Crystal record: RuIrGe4 (P4/mmm)

This crystal was derived from RuCoSi4 (P4/mmm; itself made from CoSi2 by substitution) by replacing Co by Ir, then replacing Si by Ge.

How was it computed?
The geometry is from PBEsol (our DFT code, 420 eV cutoff) under symmetry constraints. Values from r2SCAN (our DFT code) and RPBE (VASP) follow a separate relaxation.

Computing times, on virtual CPUs of a shared Intel Xeon (Granite Rapids) server
Method | k-points | One run
PBEsol (our DFT code) | 10×10×7 | 50 s on 1 CPU
RPBE (VASP) | 10×10×7 | not given
r2SCAN (our DFT code) | 10×10×7 | 77 s on 1 CPU
One run is the wall time to compute the 6-atom cell from scratch, at fixed geometry with those k-points, plus any analysis of its bands, orbitals and charges, which differs between methods.

The density of states is a broadened average over interpolated bands, and can be 20% or more from the value at the Fermi level itself. PBEsol: This metal's shear constants change too much with the k-mesh or smearing to give.

Where are the atoms?
Tetragonal, P4/mmm (No. 123), with a = 4.173 Å, c = 5.850 Å
Ge 4i (0, 1/2, 0.246)
Ir 1d (1/2, 1/2, 1/2)
Ru 1a (0, 0, 0)

What does the calculation predict?
Formation energy (eV/atom): PBEsol gives −0.140, r2SCAN gives −0.079, RPBE gives −0.111
Volume per atom (Å³): PBEsol gives 16.98, r2SCAN gives 17.10, RPBE gives 18.02
Density of states at E_F (states/eV per atom): PBEsol gives 0.69, r2SCAN gives 0.65, RPBE gives 0.73
Highest phonon at Γ (cm⁻¹): PBEsol gives 198, r2SCAN gives 189

It has no band gap in PBEsol, and the states at the Fermi level are mainly Ge p and Ru d. The machine-learned potential SevenNet-l3i5 has no result, as it relaxes the parent to another structure.

What is known of its stability?
At 0 K, PBEsol finds it unstable against strain, though PBEsol in the program VASP finds no imaginary vibration at the zone centre.